Crystal record: SrLaCo (Cmcm)

The starting structure is a calculated one from the Alexandria database (agm005685798).

How was it computed?
We optimised the atoms and lattice with plane-wave r2SCAN in our DFT code, keeping the symmetry. For comparison we relaxed it with the hybrid HSE06 (our DFT code), PBEsol (our DFT code) and the machine-learned potential SevenNet-l3i5.

Computing times, on virtual CPUs of a shared AMD EPYC server
Method | k-points | One run
r2SCAN (our DFT code) | 10×10×10 | 2.1 min on 2 CPUs
r2SCAN (VASP) | 10×10×10 | not given
PBEsol (our DFT code) | 10×10×10 | 63 s on 2 CPUs
r2SCAN+rVV10 (our DFT code) | 10×10×10 | 1.8 min on 1 CPU
HSE06 (our DFT code) | 10×10×10 | 73 s on 16 CPUs
SevenNet-l3i5 | n/a | under 1 s on 1 CPU
One run is the wall time to compute the 6-atom cell from scratch, at fixed geometry with those k-points, plus any analysis of its bands, orbitals and charges, which differs between methods.

The properties listed below are for a state with no moment on Co. HSE06 tends to make a metal's bands too wide and its moments too large, so a GGA is often nearer to measurement. The density of states is a broadened average over interpolated bands, and can be 20% or more from the value at the Fermi level itself.

Where are the atoms?
The crystal is orthorhombic (Cmcm). Its primitive cell in POSCAR format:
SrLaCo
1.0
4.0339 0 0
0 0 3.9916
2.0169 -12.5662 0
Co Sr La
2 2 2
Direct
0.0206 0.75 0.9587
0.9794 0.25 0.0413
0.1855 0.75 0.6289
0.8145 0.25 0.3711
0.437 0.75 0.126
0.563 0.25 0.874

What does the calculation predict?
Property | Method and value
Formation energy (eV/atom) | r2SCAN gives 0.113, HSE06 gives 0.255, PBEsol gives 0.016, SevenNet-l3i5 gives −0.077
Volume per atom (Å³) | r2SCAN gives 33.72, HSE06 gives 33.19, PBEsol gives 30.62, SevenNet-l3i5 gives 32.03
Density of states within 0.4 eV of E_F (states/eV per atom) | r2SCAN gives 1.25, HSE06 gives 0.74, PBEsol gives 1.31

It has no band gap in r2SCAN. It has none in HSE06 either.

What is known of its stability?
At 0 K, SevenNet-l3i5 finds a vibration that is very soft or unstable. In r2SCAN it is unstable against its elements.